Crystal record: SnGe6Pb (P3m1)

This crystal was derived from SnGe6Si (P3m1; itself made from Ge by substitution) by replacing Si by Pb.

LDA: plane-wave DFT (GPAW), gave the structure
SevenNet-0: machine-learned potential, relaxed for itself
PBE: plane-wave DFT (VASP), relaxed for itself

Computing times, on virtual CPUs of a shared server
Method | k-points | One run
LDA (GPAW) | 10×10×3 | 3.5 min on 2 CPUs
PBE (VASP) | 10×10×3 | not given
SevenNet-0 | n/a | under 1 s on 1 CPU
One run is the wall time to compute the 8-atom cell from scratch, at fixed geometry with those k-points, plus any analysis of its bands, orbitals and charges, which differs between methods.

The density of states is a broadened average over interpolated bands, and can be 20% or more from the value at the Fermi level itself.

Property | Method and value
Formation energy (eV/atom) | LDA gives 0.124, SevenNet-0 gives 0.093, PBE gives 0.126
Volume per atom (Å³) | LDA gives 25.52, SevenNet-0 gives 27.94, PBE gives 27.90
Bulk modulus (GPa) | SevenNet-0 gives 40
Density of states at E_F (states/eV per atom) | LDA gives 0.13, PBE gives 0.14

It has no band gap in LDA, and the states at the Fermi level are mainly Ge p and Ge s. The tight-binding model GFN1-xTB has no result, as it failed a test of convergence.

At 0 K, SevenNet-0 finds no imaginary vibration in a supercell of 32 atoms. In LDA it is unstable against its elements.

The crystal is trigonal (P3m1). Its primitive cell in POSCAR format:
SnGe6Pb
1.0
2.0715 -3.5879 0
-4.143 0 0
0 0 -13.7334
Pb Ge Sn
1 6 1
Direct
0 0 0.0968
0 0 0.5867
0 0 0.409
0 0 0.9029
0.3333 0.6667 0.6412
0.6667 0.3333 0.3542
0.6667 0.3333 0.1756
0.3333 0.6667 0.8336